Relaxed structures: SrCa3Zn2

In SrCa3Zn2, every Ca atom was replaced by Sc, Y or La. Each began in the structure of SrCa3Zn2, and the atoms and the lattice relaxed within its symmetry.

SrSc3Zn2 (P4/mmm), relaxed in PBEsol:
{"group": "P4/mmm", "cell": {"a": 3.359, "c": 12.269}, "sites": [["Sc", "1d", 0.5, 0.5, 0.5], ["Sc", "2h", 0.5, 0.5, 0.2386], ["Sr", "1a", 0, 0, 0], ["Zn", "2g", 0, 0, 0.3689]]}

SrY3Zn2 (P4/mmm), relaxed in PBEsol:
{"group": "P4/mmm", "cell": {"a": 3.589, "c": 12.717}, "sites": [["Sr", "1a", 0, 0, 0], ["Y", "1d", 0.5, 0.5, 0.5], ["Y", "2h", 0.5, 0.5, 0.2356], ["Zn", "2g", 0, 0, 0.3658]]}

SrY3Zn2 (P4/mmm), held on the lattice of SrCa3Zn2, relaxed in r2SCAN:
{"group": "P4/mmm", "cell": {"a": 3.756, "c": 13.62}, "sites": [["Sr", "1a", 0, 0, 0], ["Y", "1d", 0.5, 0.5, 0.5], ["Y", "2h", 0.5, 0.5, 0.2466], ["Zn", "2g", 0, 0, 0.3712]]}

SrY3Zn2 (P4/mmm), held on the lattice of SrCa3Zn2, relaxed in PBEsol:
{"group": "P4/mmm", "cell": {"a": 3.707, "c": 13.321}, "sites": [["Sr", "1a", 0, 0, 0], ["Y", "1d", 0.5, 0.5, 0.5], ["Y", "2h", 0.5, 0.5, 0.2442], ["Zn", "2g", 0, 0, 0.3699]]}
